Relaxed structures: PdNiAuIn

In PdNiAuIn, every Ni atom was replaced by Co or Cu. Each began in the structure of PdNiAuIn, and the atoms and the lattice relaxed within its symmetry.

PdNiAuIn (Pmmm), relaxed in PBEsol (GPAW):
{"group": "Pmmm", "cell": {"a": 3.769, "b": 3.993, "c": 4.072}, "sites": [["Au", "1f", 0.5, 0.5, 0], ["In", "1d", 0.5, 0, 0.5], ["Ni", "1a", 0, 0, 0], ["Pd", "1g", 0, 0.5, 0.5]]}

PdNiAuIn (Pmmm), relaxed in rev-vdW-DF2 (VASP):
{"group": "Pmmm", "cell": {"a": 3.789, "b": 4.036, "c": 4.106}, "sites": [["Au", "1f", 0.5, 0.5, 0], ["In", "1d", 0.5, 0, 0.5], ["Ni", "1a", 0, 0, 0], ["Pd", "1g", 0, 0.5, 0.5]]}

PdNiAuIn (Pmmm), relaxed in vdW-DF2 (VASP):
{"group": "Pmmm", "cell": {"a": 3.944, "b": 4.217, "c": 4.299}, "sites": [["Au", "1f", 0.5, 0.5, 0], ["In", "1d", 0.5, 0, 0.5], ["Ni", "1a", 0, 0, 0], ["Pd", "1g", 0, 0.5, 0.5]]}

PdNiAuIn (Pmmm), relaxed in vdW-DF-cx (SIESTA):
{"group": "Pmmm", "cell": {"a": 3.747, "b": 4.051, "c": 4.114}, "sites": [["Au", "1f", 0.5, 0.5, 0], ["In", "1d", 0.5, 0, 0.5], ["Ni", "1a", 0, 0, 0], ["Pd", "1g", 0, 0.5, 0.5]]}

PdCoAuIn (Pmmm), spin-polarized, relaxed in vdW-DF-cx (SIESTA):
{"group": "Pmmm", "cell": {"a": 3.681, "b": 4.103, "c": 4.149}, "sites": [["Au", "1f", 0.5, 0.5, 0], ["Co", "1a", 0, 0, 0], ["In", "1d", 0.5, 0, 0.5], ["Pd", "1g", 0, 0.5, 0.5]]}

PdCuAuIn (Pmmm), relaxed in PBEsol (GPAW):
{"group": "Pmmm", "cell": {"a": 3.826, "b": 3.971, "c": 4.142}, "sites": [["Au", "1f", 0.5, 0.5, 0], ["Cu", "1a", 0, 0, 0], ["In", "1d", 0.5, 0, 0.5], ["Pd", "1g", 0, 0.5, 0.5]]}

PdCuAuIn (Pmmm), relaxed in rev-vdW-DF2 (VASP):
{"group": "Pmmm", "cell": {"a": 3.852, "b": 4.007, "c": 4.187}, "sites": [["Au", "1f", 0.5, 0.5, 0], ["Cu", "1a", 0, 0, 0], ["In", "1d", 0.5, 0, 0.5], ["Pd", "1g", 0, 0.5, 0.5]]}

PdCuAuIn (Pmmm), relaxed in vdW-DF2 (VASP):
{"group": "Pmmm", "cell": {"a": 4.079, "b": 4.092, "c": 4.448}, "sites": [["Au", "1f", 0.5, 0.5, 0], ["Cu", "1a", 0, 0, 0], ["In", "1g", 0, 0.5, 0.5], ["Pd", "1d", 0.5, 0, 0.5]]}

PdCuAuIn (Pmmm), relaxed in vdW-DF-cx (SIESTA):
{"group": "Pmmm", "cell": {"a": 3.813, "b": 4.02, "c": 4.192}, "sites": [["Au", "1f", 0.5, 0.5, 0], ["Cu", "1a", 0, 0, 0], ["In", "1d", 0.5, 0, 0.5], ["Pd", "1g", 0, 0.5, 0.5]]}
